Relaxed structures: Ca2Ni2O5

Biaxial strain was applied to Ca2Ni2O5 in the (110) plane. Positive strain is tensile. Indices refer to the conventional cell of the ordered crystal (P4/mmm). The atoms and the rest of the lattice relaxed, so that the only stress is the imposed one.

Ca2Ni2O5 (P4/mmm), unstable to distortion according to a learned potential, relaxed in SG4 (VASP):
{"group": "P4/mmm", "cell": {"a": 3.66, "c": 7.409}, "sites": [["Ca", "1a", 0, 0, 0], ["Ca", "1b", 0, 0, 0.5], ["Ni", "2h", 0.5, 0.5, 0.2524], ["O", "1c", 0.5, 0.5, 0], ["O", "4i", 0, 0.5, 0.2925]]}

Ca2Ni2O5 (P4/mmm), unstable to distortion according to a learned potential, relaxed in HSEsol (our DFT code):
{"group": "P4/mmm", "cell": {"a": 3.63, "c": 7.239}, "sites": [["Ca", "1a", 0, 0, 0], ["Ca", "1b", 0, 0, 0.5], ["Ni", "2h", 0.5, 0.5, 0.2568], ["O", "1c", 0.5, 0.5, 0], ["O", "4i", 0, 0.5, 0.2869]]}

Ca2Ni2O5 (P4/mmm), +1.2% biaxial strain in the (110) plane, relaxed in r2SCAN (our DFT code):
{"group": "Cmmm", "cell": {"a": 5.153, "b": 5.25, "c": 7.466}, "sites": [["Ca", "2a", 0, 0, 0], ["Ca", "2d", 0, 0, 0.5], ["Ni", "4l", 0, 0.5, 0.2522], ["O", "2b", 0, 0.5, 0], ["O", "8m", 0.25, 0.25, 0.2906]]}

Ca2Ni2O5 (P4/mmm), +1.2% biaxial strain in the (110) plane, relaxed in PBEsol (our DFT code):
{"group": "Cmmm", "cell": {"a": 5.124, "b": 5.225, "c": 7.494}, "sites": [["Ca", "2a", 0, 0, 0], ["Ca", "2d", 0, 0, 0.5], ["Ni", "4l", 0, 0.5, 0.2514], ["O", "2b", 0, 0.5, 0], ["O", "8m", 0.25, 0.25, 0.2931]]}

Ca2Ni2O5 (P4/mmm), +1.2% biaxial strain in the (110) plane, relaxed in SG4 (VASP):
{"group": "Cmmm", "cell": {"a": 5.138, "b": 5.239, "c": 7.498}, "sites": [["Ca", "2a", 0, 0, 0], ["Ca", "2d", 0, 0, 0.5], ["Ni", "4l", 0, 0.5, 0.2512], ["O", "2b", 0, 0.5, 0], ["O", "8m", 0.25, 0.25, 0.2926]]}

Ca2Ni2O5 (P4/mmm), +1.2% biaxial strain in the (110) plane, relaxed in HSE06 (our DFT code):
{"group": "Cmmm", "cell": {"a": 5.153, "b": 5.246, "c": 7.414}, "sites": [["Ca", "2a", 0, 0, 0], ["Ca", "2d", 0, 0, 0.5], ["Ni", "4l", 0, 0.5, 0.2548], ["O", "2b", 0, 0.5, 0], ["O", "8m", 0.25, 0.25, 0.2872]]}

Ca2Ni2O5 (P4/mmm), +1.2% biaxial strain in the (110) plane, relaxed in HSEsol (our DFT code):
{"group": "Cmmm", "cell": {"a": 5.104, "b": 5.196, "c": 7.326}, "sites": [["Ca", "2a", 0, 0, 0], ["Ca", "2d", 0, 0, 0.5], ["Ni", "4l", 0, 0.5, 0.2554], ["O", "2b", 0, 0.5, 0], ["O", "8m", 0.25, 0.25, 0.287]]}

Ca2Ni2O5 (P4/mmm), +2.4% biaxial strain in the (110) plane, relaxed in r2SCAN (our DFT code):
{"group": "Cmmm", "cell": {"a": 5.12, "b": 5.312, "c": 7.554}, "sites": [["Ca", "2a", 0, 0, 0], ["Ca", "2d", 0, 0, 0.5], ["Ni", "4l", 0, 0.5, 0.2512], ["O", "2b", 0, 0.5, 0], ["O", "8m", 0.25, 0.25, 0.2907]]}

Ca2Ni2O5 (P4/mmm), +2.4% biaxial strain in the (110) plane, relaxed in PBEsol (our DFT code):
{"group": "Cmmm", "cell": {"a": 5.088, "b": 5.287, "c": 7.583}, "sites": [["Ca", "2a", 0, 0, 0], ["Ca", "2d", 0, 0, 0.5], ["Ni", "4l", 0, 0.5, 0.2504], ["O", "2b", 0, 0.5, 0], ["O", "8m", 0.25, 0.25, 0.2932]]}

Ca2Ni2O5 (P4/mmm), +2.4% biaxial strain in the (110) plane, relaxed in SG4 (VASP):
{"group": "Cmmm", "cell": {"a": 5.1, "b": 5.301, "c": 7.587}, "sites": [["Ca", "2a", 0, 0, 0], ["Ca", "2d", 0, 0, 0.5], ["Ni", "4l", 0, 0.5, 0.2502], ["O", "2b", 0, 0.5, 0], ["O", "8m", 0.25, 0.25, 0.2927]]}

Ca2Ni2O5 (P4/mmm), +2.4% biaxial strain in the (110) plane, relaxed in HSE06 (our DFT code):
{"group": "Cmmm", "cell": {"a": 5.125, "b": 5.308, "c": 7.502}, "sites": [["Ca", "2a", 0, 0, 0], ["Ca", "2d", 0, 0, 0.5], ["Ni", "4l", 0, 0.5, 0.2536], ["O", "2b", 0, 0.5, 0], ["O", "8m", 0.25, 0.25, 0.2873]]}

Ca2Ni2O5 (P4/mmm), +2.4% biaxial strain in the (110) plane, relaxed in HSEsol (our DFT code):
{"group": "Cmmm", "cell": {"a": 5.074, "b": 5.257, "c": 7.413}, "sites": [["Ca", "2a", 0, 0, 0], ["Ca", "2d", 0, 0, 0.5], ["Ni", "4l", 0, 0.5, 0.2541], ["O", "2b", 0, 0.5, 0], ["O", "8m", 0.25, 0.25, 0.287]]}

Ca2Ni2O5 (P4/mmm), +3.6% biaxial strain in the (110) plane, relaxed in r2SCAN (our DFT code):
{"group": "Cmmm", "cell": {"a": 5.089, "b": 5.374, "c": 7.643}, "sites": [["Ca", "2a", 0, 0, 0], ["Ca", "2d", 0, 0, 0.5], ["Ni", "4l", 0, 0.5, 0.2502], ["O", "2b", 0, 0.5, 0], ["O", "8m", 0.25, 0.25, 0.2908]]}

Ca2Ni2O5 (P4/mmm), +3.6% biaxial strain in the (110) plane, relaxed in PBEsol (our DFT code):
{"group": "Cmmm", "cell": {"a": 5.052, "b": 5.349, "c": 7.672}, "sites": [["Ca", "2a", 0, 0, 0], ["Ca", "2d", 0, 0, 0.5], ["Ni", "4l", 0, 0.5, 0.2494], ["O", "2b", 0, 0.5, 0], ["O", "8m", 0.25, 0.25, 0.2933]]}

Ca2Ni2O5 (P4/mmm), +3.6% biaxial strain in the (110) plane, relaxed in SG4 (VASP):
{"group": "Cmmm", "cell": {"a": 5.065, "b": 5.363, "c": 7.675}, "sites": [["Ca", "2a", 0, 0, 0], ["Ca", "2d", 0, 0, 0.5], ["Ni", "4l", 0, 0.5, 0.2493], ["O", "2b", 0, 0.5, 0], ["O", "8m", 0.25, 0.25, 0.2928]]}

Ca2Ni2O5 (P4/mmm), +3.6% biaxial strain in the (110) plane, relaxed in HSE06 (our DFT code):
{"group": "Cmmm", "cell": {"a": 5.098, "b": 5.37, "c": 7.59}, "sites": [["Ca", "2a", 0, 0, 0], ["Ca", "2d", 0, 0, 0.5], ["Ni", "4l", 0, 0.5, 0.2524], ["O", "2b", 0, 0.5, 0], ["O", "8m", 0.25, 0.25, 0.2873]]}

Ca2Ni2O5 (P4/mmm), +3.6% biaxial strain in the (110) plane, relaxed in HSEsol (our DFT code):
{"group": "Cmmm", "cell": {"a": 5.046, "b": 5.319, "c": 7.5}, "sites": [["Ca", "2a", 0, 0, 0], ["Ca", "2d", 0, 0, 0.5], ["Ni", "4l", 0, 0.5, 0.2528], ["O", "2b", 0, 0.5, 0], ["O", "8m", 0.25, 0.25, 0.2871]]}

Ca2Ni2O5 (P4/mmm), +3.6% biaxial strain in the (110) plane, other dimensions held, relaxed in r2SCAN (our DFT code):
{"group": "Cmmm", "cell": {"a": 5.187, "b": 5.374, "c": 7.643}, "sites": [["Ca", "2a", 0, 0, 0], ["Ca", "2d", 0, 0, 0.5], ["Ni", "4l", 0, 0.5, 0.2499], ["O", "2b", 0, 0.5, 0], ["O", "8m", 0.25, 0.25, 0.2903]]}

Ca2Ni2O5 (P4/mmm), +3.6% biaxial strain in the (110) plane, other dimensions held, relaxed in PBEsol (our DFT code):
{"group": "Cmmm", "cell": {"a": 5.163, "b": 5.349, "c": 7.672}, "sites": [["Ca", "2a", 0, 0, 0], ["Ca", "2d", 0, 0, 0.5], ["Ni", "4l", 0, 0.5, 0.249], ["O", "2b", 0, 0.5, 0], ["O", "8m", 0.25, 0.25, 0.2927]]}

Ca2Ni2O5 (P4/mmm), +3.6% biaxial strain in the (110) plane, other dimensions held, relaxed in SG4 (VASP):
{"group": "Cmmm", "cell": {"a": 5.177, "b": 5.363, "c": 7.675}, "sites": [["Ca", "2a", 0, 0, 0], ["Ca", "2d", 0, 0, 0.5], ["Ni", "4l", 0, 0.5, 0.2489], ["O", "2b", 0, 0.5, 0], ["O", "8m", 0.25, 0.25, 0.2922]]}

Ca2Ni2O5 (P4/mmm), +3.6% biaxial strain in the (110) plane, other dimensions held, relaxed in HSE06 (our DFT code):
{"group": "Cmmm", "cell": {"a": 5.183, "b": 5.37, "c": 7.59}, "sites": [["Ca", "2a", 0, 0, 0], ["Ca", "2d", 0, 0, 0.5], ["Ni", "4l", 0, 0.5, 0.2524], ["O", "2b", 0, 0.5, 0], ["O", "8m", 0.25, 0.25, 0.2869]]}

Ca2Ni2O5 (P4/mmm), +3.6% biaxial strain in the (110) plane, other dimensions held, relaxed in HSEsol (our DFT code):
{"group": "Cmmm", "cell": {"a": 5.134, "b": 5.319, "c": 7.5}, "sites": [["Ca", "2a", 0, 0, 0], ["Ca", "2d", 0, 0, 0.5], ["Ni", "4l", 0, 0.5, 0.2528], ["O", "2b", 0, 0.5, 0], ["O", "8m", 0.25, 0.25, 0.2867]]}
